Crystal record: Ta2ZrS2Se4 (P3m1)

This crystal was built from Ta2MoS2Se4 (P3m1) by replacing Mo by Zr.

Structure relaxed by r2SCAN+D3(BJ) in the program VASP. Relaxed separately: rev-vdW-DF2 (VASP).

Computing times, on virtual CPUs of a shared AMD EPYC server
Method | k-points | One run
r2SCAN+D3(BJ) (VASP) | 10×10×2 | 4 min on 2 CPUs
rev-vdW-DF2 (VASP) | 10×10×2 | 2.1 min on 4 CPUs
MS0 (VASP) | 10×10×2 | 15 min on 1 CPU
HSE06+D3(BJ) (VASP) | 10×10×2 | 22 min on 16 CPUs
One run is the wall time to compute the 9-atom cell from scratch, at fixed geometry with those k-points, plus any analysis of its bands, orbitals and charges, which differs between methods. HSE06+D3(BJ) (VASP) takes its exact exchange from every second k-point along each axis.

A machine-learned potential finds that this structure, once disturbed, distorts and gains at least 12 meV per atom. The formation energy's elemental references include the S8 molecule. Optical values are for the mean permittivity over polarisations, from direct transitions, broadened by 0.1 eV or more, and lack excitons, local fields and phonons. They have a k-mesh of their own (14×14×4), which can leave them a few per cent off. Free electrons have Gaussian fillings of 0.2 eV here, and an assumed damping of 0.1 eV. In tests on transparent crystals, the index at 589 nm was typically 11% too high in PBEsol and 6% too high in r2SCAN. In tests on known metals, the reflectance of orange or red light was typically 5 points off, but up to 30 in coloured ones such as copper and gold. In tests on known crystals, the index and extinction at 193 nm were typically 0.1 off, and at times 0.6.

The crystal is trigonal (P3m1). Its primitive cell in JSON:
{"lattice_angstrom": [[3.4842, 0.0, 0.0], [-1.7421, 3.0174, 0.0], [0.0, 0.0, 19.5757]], "species": ["S", "S", "Se", "Se", "Se", "Se", "Zr", "Ta", "Ta"], "fractional": [[0.3333, 0.6667, 0.5729], [0.3333, 0.6667, 0.7346], [0.0, 0.0, 0.2476], [0.0, 0.0, 0.4163], [0.3333, 0.6667, 0.0858], [0.3333, 0.6667, 0.917], [0.0, 0.0, 0.6539], [0.0, 0.0, 0.0013], [0.3333, 0.6667, 0.3321]]}

Property | r2SCAN+D3(BJ) | rev-vdW-DF2
Formation energy (eV/atom) | −1.153 | −1.034
Volume per atom (Å³) | 22.87 | 22.72
Reflectance at 589 nm (%) | 24.1 | 27.0
Refractive index at 589 nm | 2.78 | 3.08
Extinction coefficient at 193 nm | 2.05 | 2.16

It has no band gap in r2SCAN+D3(BJ), and the states at the Fermi level are mainly Ta d. It has none in HSE06+D3(BJ) either.